Relaxed structures: Mg2ScCd

In Mg2ScCd, a fraction x of the Mg atoms was replaced by Al. Every composition used one cell of 8 atoms with 4 of these sites, and the atoms and the lattice relaxed.

Mg2ScCd (I4/mmm), relaxed in r2SCAN-L (VASP):
{"group": "I4/mmm", "cell": {"a": 4.973, "c": 13.926}, "sites": [["Cd", "4d", 0, 0.5, 0.25], ["Mg", "4c", 0, 0.5, 0], ["Mg", "4e", 0, 0, 0.3717], ["Sc", "4e", 0, 0, 0.1306]]}

Mg3AlSc2Cd2 (Immm), relaxed in PBEsol (VASP):
{"group": "Immm", "cell": {"a": 4.574, "b": 4.667, "c": 15.279}, "sites": [["Al", "2b", 0, 0.5, 0.5], ["Cd", "4j", 0, 0.5, 0.2468], ["Mg", "2d", 0, 0.5, 0], ["Mg", "4i", 0, 0, 0.3703], ["Sc", "4i", 0, 0, 0.1258]]}

Mg3AlSc2Cd2 (Immm), relaxed in r2SCAN-L (VASP):
{"group": "Immm", "cell": {"a": 4.554, "b": 4.641, "c": 15.594}, "sites": [["Al", "2b", 0, 0.5, 0.5], ["Cd", "4j", 0, 0.5, 0.247], ["Mg", "2d", 0, 0.5, 0], ["Mg", "4i", 0, 0, 0.3731], ["Sc", "4i", 0, 0, 0.1236]]}

MgAlScCd (I4/mmm), relaxed in PBEsol (VASP):
{"group": "I4/mmm", "cell": {"a": 4.383, "c": 16.447}, "sites": [["Al", "4e", 0, 0, 0.3694], ["Cd", "4d", 0, 0.5, 0.25], ["Mg", "4c", 0, 0.5, 0], ["Sc", "4e", 0, 0, 0.1291]]}

MgAlScCd (I4/mmm), relaxed in r2SCAN-L (VASP):
{"group": "I4/mmm", "cell": {"a": 4.384, "c": 16.645}, "sites": [["Al", "4e", 0, 0, 0.3714], ["Cd", "4d", 0, 0.5, 0.25], ["Mg", "4c", 0, 0.5, 0], ["Sc", "4e", 0, 0, 0.127]]}

MgAl3Sc2Cd2 (Immm), relaxed in PBEsol (VASP):
{"group": "Immm", "cell": {"a": 4.248, "b": 4.32, "c": 16.516}, "sites": [["Al", "2b", 0, 0.5, 0.5], ["Al", "4i", 0, 0, 0.373], ["Cd", "4j", 0, 0.5, 0.2482], ["Mg", "2d", 0, 0.5, 0], ["Sc", "4i", 0, 0, 0.1209]]}

MgAl3Sc2Cd2 (Immm), relaxed in r2SCAN-L (VASP):
{"group": "Immm", "cell": {"a": 4.249, "b": 4.316, "c": 16.752}, "sites": [["Al", "2b", 0, 0.5, 0.5], ["Al", "4i", 0, 0, 0.3754], ["Cd", "4j", 0, 0.5, 0.2485], ["Mg", "2d", 0, 0.5, 0], ["Sc", "4i", 0, 0, 0.119]]}

Al2ScCd (I4/mmm), relaxed in PBEsol (VASP):
{"group": "I4/mmm", "cell": {"a": 4.178, "c": 16.775}, "sites": [["Al", "4c", 0, 0.5, 0], ["Al", "4e", 0, 0, 0.3768], ["Cd", "4d", 0, 0.5, 0.25], ["Sc", "4e", 0, 0, 0.1151]]}

Al2ScCd (I4/mmm), relaxed in r2SCAN-L (VASP):
{"group": "I4/mmm", "cell": {"a": 4.185, "c": 16.967}, "sites": [["Al", "4c", 0, 0.5, 0], ["Al", "4e", 0, 0, 0.3797], ["Cd", "4d", 0, 0.5, 0.25], ["Sc", "4e", 0, 0, 0.1136]]}
